Relaxed structures: Zn4S2SeTe

One point defect at a time was put into Zn4S2SeTe: S vacancy; Se vacancy; Se-on-Te antisite. The perfect cell has 32 atoms. Its lattice was held, and the atoms relaxed.

Zn4S2SeTe (P-4m2), relaxed in r2SCAN+rVV10:
{"group": "P-4m2", "cell": {"a": 3.983, "c": 11.168}, "sites": [["S", "2f", 0.5, 0.5, 0.2394], ["Se", "1a", 0, 0, 0], ["Te", "1d", 0, 0, 0.5], ["Zn", "2g", 0, 0.5, 0.3533], ["Zn", "2g", 0, 0.5, 0.874]]}

A neutral S vacancy in Zn4S2SeTe (P-4m2), 32-atom cell, relaxed in HSE06:
31
Lattice="0 8.0433 0 -8.0433 0 0 4.0217 4.0217 11.3054" pbc="T T T"
Se -0.018 0.058 0.054
Zn -5.948 4.087 1.352
Zn -2.076 4.059 1.376
Zn -6.001 8.094 1.458
Zn -2.098 8.056 1.454
S -6.015 2.092 2.685
S -2.04 2.06 2.705
S -2.076 6.022 2.72
S -6.049 6.056 2.712
Zn -4.04 2.102 4.03
Zn 0.003 2.133 3.965
Zn -0.053 6.029 3.971
Zn -4.069 5.943 4.067
Te -3.977 8.043 5.629
Te -0.051 8.092 5.597
Te -0.015 4.068 5.676
Te -4.282 3.97 5.827
Zn 1.985 7.368 6.934
Zn -2.103 4.057 7.208
Zn -2.007 8.049 7.354
Zn 1.727 3.506 7.749
S -1.943 10.102 8.54
S 1.989 5.901 8.645
S -2.004 6.042 8.59
Zn 0.38 10.304 9.481
Zn -4.007 6.047 9.828
Zn -0.008 6.11 9.945
Zn -3.53 10.111 10.161
Se 0.046 8.245 11.142
Se -0.023 4.058 11.291
Se -4.019 8.053 11.295

A neutral S vacancy in Zn4S2SeTe (P-4m2), 32-atom cell, relaxed in PBEsol:
31
Lattice="0 7.9437 0 -7.9437 0 0 3.9718 3.9718 11.1597" pbc="T T T"
Se -0.03 0.063 0.059
Zn -5.879 4.047 1.321
Zn -2.052 4.007 1.361
Zn -5.932 7.989 1.437
Zn -2.078 7.951 1.449
S -5.937 2.073 2.637
S -2.014 2.037 2.672
S -2.053 5.94 2.695
S -5.977 5.981 2.678
Zn 0.01 2.125 3.905
Zn -0.048 5.961 3.925
Zn -3.991 2.082 3.974
Zn -4.025 5.862 4.019
Te -0.051 8.01 5.521
Te 0.009 4.025 5.623
Te -3.922 7.946 5.553
Te -4.241 3.915 5.771
Zn 1.964 7.282 6.854
Zn -2.072 4.007 7.116
Zn -1.979 7.953 7.266
Zn 1.722 3.436 7.672
S -1.903 9.983 8.433
S 1.963 5.802 8.529
S -1.975 5.964 8.479
Zn 0.38 10.161 9.36
Zn -3.96 5.971 9.696
Zn -0.006 6.031 9.811
Zn -3.517 9.994 10.003
Se 0.048 8.152 10.984
Se -0.023 3.995 11.137
Se 3.963 7.953 11.141

A neutral S vacancy in Zn4S2SeTe (P-4m2), 32-atom cell, relaxed in r2SCAN:
31
Lattice="0 7.9998 0 -7.9998 0 0 3.9999 3.9999 11.2238" pbc="T T T"
Se -0.025 0.056 0.055
Zn -5.915 4.069 1.333
Zn -2.066 4.037 1.366
Zn -5.971 8.047 1.444
Zn -2.091 8.008 1.448
S -2.03 2.048 2.682
S -5.981 2.082 2.656
S -6.018 6.023 2.691
S -2.066 5.986 2.705
Zn 0.005 2.129 3.928
Zn -0.05 6.001 3.944
Zn -4.018 2.087 3.997
Zn -4.051 5.906 4.04
Te -0.015 4.049 5.639
Te -3.958 7.998 5.592
Te -0.05 8.058 5.557
Te -4.258 3.941 5.791
Zn 1.973 7.341 6.898
Zn -2.091 4.034 7.164
Zn -1.996 8.007 7.306
Zn 1.721 3.475 7.697
S -1.994 6.008 8.532
S -1.925 10.049 8.485
S 1.975 5.864 8.584
Zn 0.394 10.251 9.402
Zn -3.99 6.013 9.757
Zn -0.008 6.076 9.874
Zn -3.515 10.059 10.083
Se 0.05 8.205 11.054
Se -0.024 4.031 11.206
Se -4.003 8.011 11.209

A neutral S vacancy in Zn4S2SeTe (P-4m2), 32-atom cell, relaxed in r2SCAN+rVV10:
31
Lattice="0 7.9668 0 -7.9668 0 0 3.9834 3.9834 11.1678" pbc="T T T"
Se -0.033 0.059 0.056
Zn -5.897 4.058 1.317
Zn -2.059 4.019 1.362
Zn -5.95 8.01 1.434
Zn -2.087 7.973 1.445
S -5.956 2.077 2.634
S -2.022 2.041 2.669
S -5.994 5.998 2.677
S -2.06 5.959 2.698
Zn 0.008 2.129 3.904
Zn -0.047 5.98 3.928
Zn -4.003 2.082 3.974
Zn -4.039 5.881 4.025
Te -0.048 8.036 5.528
Te -0.001 4.036 5.621
Te -3.942 7.971 5.566
Te -4.237 3.924 5.769
Zn 1.964 7.329 6.88
Zn -2.073 4.018 7.133
Zn -1.985 7.979 7.273
Zn 1.737 3.439 7.661
S -1.908 10.011 8.447
S 1.966 5.827 8.537
S -1.984 5.984 8.491
Zn 0.408 10.185 9.359
Zn -3.977 5.988 9.707
Zn -0.007 6.044 9.824
Zn -3.535 10.024 10.006
Se 0.049 8.17 10.993
Se -0.025 4.001 11.144
Se 3.971 7.982 11.146

A neutral Se vacancy in Zn4S2SeTe (P-4m2), 32-atom cell, relaxed in HSE06:
{"group": "C2", "cell": {"a": 11.375, "b": 11.375, "c": 12.655, "beta": 116.71}, "sites": [["S", "4c", 0.1208, 0.9958, 0.7732], ["S", "4c", 0.1219, 0.7504, 0.2353], ["S", "4c", 0.1225, 0.2507, 0.2398], ["S", "4c", 0.1274, 0.4989, 0.7577], ["Se", "2a", 0, 0.504, 0], ["Se", "4c", 0.2466, 0.7548, 0.0017], ["Te", "2b", 0, 0.2479, 0.5], ["Te", "2b", 0, 0.749, 0.5], ["Te", "4c", 0.2482, 0.9982, 0.5044], ["Zn", "4c", 0.0377, 0.8878, 0.9173], ["Zn", "4c", 0.0507, 0.1213, 0.3519], ["Zn", "4c", 0.0577, 0.6288, 0.3533], ["Zn", "4c", 0.0606, 0.3758, 0.8775], ["Zn", "4c", 0.1888, 0.8803, 0.6526], ["Zn", "4c", 0.1976, 0.622, 0.1306], ["Zn", "4c", 0.2002, 0.3726, 0.6435], ["Zn", "4c", 0.2214, 0.1451, 0.1451]]}

A neutral Se vacancy in Zn4S2SeTe (P-4m2), 32-atom cell, relaxed in PBEsol:
{"group": "C2", "cell": {"a": 11.234, "b": 11.234, "c": 12.494, "beta": 116.72}, "sites": [["S", "4c", 0.1199, 0.9952, 0.7751], ["S", "4c", 0.1203, 0.7519, 0.2338], ["S", "4c", 0.1218, 0.2497, 0.2392], ["S", "4c", 0.1278, 0.4979, 0.7576], ["Se", "2a", 0, 0.5042, 0], ["Se", "4c", 0.2445, 0.7562, 0.0007], ["Te", "2b", 0, 0.2476, 0.5], ["Te", "2b", 0, 0.7485, 0.5], ["Te", "4c", 0.2486, 0.998, 0.5067], ["Zn", "4c", 0.0374, 0.8922, 0.9171], ["Zn", "4c", 0.0512, 0.121, 0.3519], ["Zn", "4c", 0.056, 0.6291, 0.3512], ["Zn", "4c", 0.0609, 0.3752, 0.8772], ["Zn", "4c", 0.1892, 0.8788, 0.6552], ["Zn", "4c", 0.1977, 0.6226, 0.1306], ["Zn", "4c", 0.2009, 0.3728, 0.6432], ["Zn", "4c", 0.2181, 0.1422, 0.1424]]}

A neutral Se vacancy in Zn4S2SeTe (P-4m2), 32-atom cell, relaxed in r2SCAN:
{"group": "C2", "cell": {"a": 11.313, "b": 11.313, "c": 12.569, "beta": 116.75}, "sites": [["S", "4c", 0.1204, 0.9956, 0.7742], ["S", "4c", 0.121, 0.751, 0.2345], ["S", "4c", 0.1219, 0.2501, 0.2392], ["S", "4c", 0.1281, 0.4985, 0.7581], ["Se", "2a", 0, 0.5039, 0], ["Se", "4c", 0.2458, 0.7552, 0.0014], ["Te", "2b", 0, 0.248, 0.5], ["Te", "2b", 0, 0.7487, 0.5], ["Te", "4c", 0.2484, 0.9982, 0.5055], ["Zn", "4c", 0.0373, 0.8897, 0.9183], ["Zn", "4c", 0.0509, 0.1212, 0.3518], ["Zn", "4c", 0.0567, 0.6289, 0.3522], ["Zn", "4c", 0.061, 0.3755, 0.8776], ["Zn", "4c", 0.189, 0.8797, 0.6539], ["Zn", "4c", 0.1976, 0.6221, 0.1307], ["Zn", "4c", 0.2008, 0.3726, 0.6436], ["Zn", "4c", 0.2206, 0.1445, 0.1443]]}

A neutral Se vacancy in Zn4S2SeTe (P-4m2), 32-atom cell, relaxed in r2SCAN+rVV10:
{"group": "C2", "cell": {"a": 11.267, "b": 11.267, "c": 12.508, "beta": 116.77}, "sites": [["S", "4c", 0.1197, 0.7523, 0.2336], ["S", "4c", 0.1202, 0.9956, 0.7751], ["S", "4c", 0.1214, 0.2491, 0.2384], ["S", "4c", 0.1288, 0.4979, 0.7583], ["Se", "2a", 0, 0.5038, 0], ["Se", "4c", 0.2447, 0.7558, 0.0007], ["Te", "2b", 0, 0.2479, 0.5], ["Te", "2b", 0, 0.7484, 0.5], ["Te", "4c", 0.249, 0.9981, 0.5072], ["Zn", "4c", 0.0378, 0.8936, 0.9177], ["Zn", "4c", 0.0514, 0.121, 0.3521], ["Zn", "4c", 0.0554, 0.6292, 0.3507], ["Zn", "4c", 0.0613, 0.375, 0.8775], ["Zn", "4c", 0.1894, 0.8785, 0.6554], ["Zn", "4c", 0.1972, 0.6228, 0.1305], ["Zn", "4c", 0.2012, 0.3729, 0.6432], ["Zn", "4c", 0.2165, 0.1413, 0.1409]]}

A neutral Se-on-Te antisite in Zn4S2SeTe (P-4m2), 32-atom cell, relaxed in HSE06:
{"group": "I-4m2", "cell": {"a": 8.043, "c": 22.611}, "sites": [["S", "16j", 0.247, 0.2474, 0.8711], ["Se", "2a", 0, 0, 0], ["Se", "2c", 0, 0.5, 0.25], ["Se", "2d", 0, 0.5, 0.75], ["Se", "4e", 0, 0, 0.2521], ["Te", "2b", 0, 0, 0.5], ["Te", "4f", 0, 0.5, 0.0001], ["Zn", "8i", 0, 0.2395, 0.931], ["Zn", "8i", 0, 0.2484, 0.1875], ["Zn", "8i", 0, 0.2508, 0.4267], ["Zn", "8i", 0, 0.2528, 0.6854]]}

A neutral Se-on-Te antisite in Zn4S2SeTe (P-4m2), 32-atom cell, relaxed in PBEsol:
{"group": "I-4m2", "cell": {"a": 7.944, "c": 22.319}, "sites": [["S", "16j", 0.2469, 0.2473, 0.8711], ["Se", "2a", 0, 0, 0], ["Se", "2c", 0, 0.5, 0.25], ["Se", "2d", 0, 0.5, 0.75], ["Se", "4e", 0, 0, 0.2522], ["Te", "2b", 0, 0, 0.5], ["Te", "4f", 0, 0.5, 0], ["Zn", "8i", 0, 0.2394, 0.9308], ["Zn", "8i", 0, 0.2483, 0.1874], ["Zn", "8i", 0, 0.2508, 0.4264], ["Zn", "8i", 0, 0.253, 0.6851]]}

A neutral Se-on-Te antisite in Zn4S2SeTe (P-4m2), 32-atom cell, relaxed in r2SCAN:
{"group": "I-4m2", "cell": {"a": 8.0, "c": 22.448}, "sites": [["S", "16j", 0.2469, 0.2473, 0.871], ["Se", "2a", 0, 0, 0], ["Se", "2c", 0, 0.5, 0.25], ["Se", "2d", 0, 0.5, 0.75], ["Se", "4e", 0, 0, 0.2522], ["Te", "2b", 0, 0, 0.5], ["Te", "4f", 0, 0.5, 0.0001], ["Zn", "8i", 0, 0.2394, 0.9309], ["Zn", "8i", 0, 0.2483, 0.1875], ["Zn", "8i", 0, 0.2508, 0.4265], ["Zn", "8i", 0, 0.253, 0.6853]]}

A neutral Se-on-Te antisite in Zn4S2SeTe (P-4m2), 32-atom cell, relaxed in r2SCAN+rVV10:
{"group": "I-4m2", "cell": {"a": 7.967, "c": 22.336}, "sites": [["S", "16j", 0.2468, 0.2472, 0.871], ["Se", "2a", 0, 0, 0], ["Se", "2c", 0, 0.5, 0.25], ["Se", "2d", 0, 0.5, 0.75], ["Se", "4e", 0, 0, 0.2524], ["Te", "2b", 0, 0, 0.5], ["Te", "4f", 0, 0.5, 0], ["Zn", "8i", 0, 0.2392, 0.9308], ["Zn", "8i", 0, 0.2481, 0.1876], ["Zn", "8i", 0, 0.2508, 0.4263], ["Zn", "8i", 0, 0.2531, 0.6851]]}
